Relaxed structures: In2Si2O7

In In2Si2O7, a fraction x of the In atoms was replaced by Lu. Every composition used one cell of 11 atoms with 2 of these sites, and the atoms and the lattice relaxed.

LuInSi2O7 (C2), relaxed in r2SCAN (VASP):
{"group": "C2", "cell": {"a": 6.716, "b": 8.744, "c": 4.716, "beta": 102.01}, "sites": [["In", "2a", 0, 0.689, 0], ["Lu", "2a", 0, 0.3039, 0], ["O", "2b", 0, 0.0193, 0.5], ["O", "4c", 0.1146, 0.4965, 0.2843], ["O", "4c", 0.2279, 0.8449, 0.2224], ["O", "4c", 0.2438, 0.1516, 0.216], ["Si", "4c", 0.22, 0.0009, 0.4113]]}

LuInSi2O7 (C2), relaxed in PBEsol (VASP):
{"group": "C2", "cell": {"a": 6.694, "b": 8.743, "c": 4.729, "beta": 101.96}, "sites": [["In", "2a", 0, 0.6892, 0], ["Lu", "2a", 0, 0.3039, 0], ["O", "2b", 0, 0.0192, 0.5], ["O", "4c", 0.1117, 0.4961, 0.2836], ["O", "4c", 0.2294, 0.8439, 0.2213], ["O", "4c", 0.2437, 0.153, 0.2153], ["Si", "4c", 0.2217, 0.0008, 0.4107]]}

LuInSi2O7 (C2), relaxed in LDA (GPAW):
{"group": "C2", "cell": {"a": 6.637, "b": 8.642, "c": 4.699, "beta": 101.85}, "sites": [["In", "2a", 0, 0.6894, 0], ["Lu", "2a", 0, 0.3023, 0], ["O", "2b", 0, 0.0221, 0.5], ["O", "4c", 0.1096, 0.4955, 0.2814], ["O", "4c", 0.2298, 0.8425, 0.2211], ["O", "4c", 0.2462, 0.1544, 0.2156], ["Si", "4c", 0.2236, 0.0008, 0.4116]]}
